Computed properties of Mn2ZnAl (P4/mmm)

The starting structure is that of MnZn (Pm-3m), with half of the Zn replaced by Al in one ordered arrangement.

The geometry is from PBEsol (Quantum ESPRESSO, 45 Ry cutoff) under symmetry constraints. Values from the machine-learned potential MACE-MPA-0 follow a separate relaxation.

Computing times, on virtual CPUs of a shared server
Method | k-points | One run
PBEsol (Quantum ESPRESSO) | 13×13×5 | 92 s on 8 CPUs
MACE-MPA-0 | n/a | under 1 s on 1 CPU
One run is the wall time to compute the 4-atom cell from scratch, at fixed geometry with those k-points, plus any analysis of its bands, orbitals and charges, which differs between methods.

The density of states is a broadened average over interpolated bands, and can be 20% or more from the value at the Fermi level itself. The formation energy's elemental references include antiferromagnetic fcc Mn. The Fermi velocity is from interpolated bands, which at times puts it 10 to 20% too low. Bulk Mn2ZnAl was computed with parallel spins. At its relaxed geometry under PBEsol, the lower of two antiparallel starts ends about 20 meV per magnetic atom higher, and no other order was tried.

The crystal is tetragonal (P4/mmm). Its primitive cell in POSCAR format:
Mn2ZnAl
1.0
2.7013 0 0
0 2.7013 0
0 0 6.973
Al Mn Zn
1 2 1
Direct
0.5 0.5 0
0 0 0.7503
0 0 0.2497
0.5 0.5 0.5

Property | PBEsol | MACE-MPA-0
Formation energy (eV/atom) | −0.073 | −0.146
Spin moment per atom (μB) | 1.27 | n/a
Volume per atom (Å³) | 12.72 | 13.36
Bulk modulus (GPa) | n/a | 133
Density of states at E_F (states/eV per atom) | 0.69 | n/a
Mean Fermi velocity (10⁵ m/s) | 3.7 | n/a

It has no band gap in PBEsol, and the states at the Fermi level are mainly Mn d.

At 0 K, MACE-MPA-0 finds no imaginary vibration in a supercell of 64 atoms.